Trigonal Li8SF6 from first principles

This crystal was derived from Ag8SF6 (R-3) by replacing Ag by Li.

r2SCAN: meta-GGA DFT (VASP), gave the structure
HSE06: hybrid DFT (VASP), at the r2SCAN geometry
PBEsol: plane-wave DFT (Quantum ESPRESSO), relaxed for itself

Computing times, on virtual CPUs of a shared Intel Xeon server
Method | k-points | One run
r2SCAN (VASP) | 5×5×5 | not given
PBEsol (Quantum ESPRESSO) | 5×5×5 | 2.2 min on 2 CPUs
SCAN (VASP) | 5×5×5 | not given
HSE12s (VASP) | 3×3×3 | not given
HSE06 (VASP) | 3×3×3 | not given
One run is the wall time to compute the 15-atom cell from scratch, at fixed geometry with those k-points, plus any analysis of its bands, orbitals and charges, which differs between methods.

The formation energy's elemental references include the S8 molecule.

The crystal is trigonal (R-3). Its primitive cell in POSCAR format:
Li8SF6
1.0
-4.1156 2.3761 2.6619
0 -4.7523 2.6619
4.1156 2.3761 2.6619
F S Li
6 1 8
Direct
0.6575 0.845 0.4057
0.3425 0.155 0.5943
0.4057 0.6575 0.845
0.5943 0.3425 0.155
0.845 0.4057 0.6575
0.155 0.5943 0.3425
0 0 0
0.3081 0.3081 0.3081
0.6919 0.6919 0.6919
0.1682 0.3517 0.7942
0.8318 0.6483 0.2058
0.7942 0.1682 0.3517
0.2058 0.8318 0.6483
0.3517 0.7942 0.1682
0.6483 0.2058 0.8318

Li has 3 F at 1.87 to 1.92 and 1 S at 2.46 to 2.48 Å.

Property | r2SCAN | HSE06 | PBEsol
Band gap (eV) | 5.77 | 6.43 | 4.85
Formation energy (eV/atom) | −2.780 | n/a | −2.553
Volume per atom (Å³) | 10.41 | n/a | 10.54
Harmonic-mean electron mass (m_e) | 0.705 | n/a | 0.667

In r2SCAN the gap is indirect; the valence edge is mainly S p; the conduction edge is mainly Li s, F s and S s.

At 0 K, the machine-learned potential PET-MAD-S 1.6+D3(BJ) finds no imaginary vibration at the zone centre.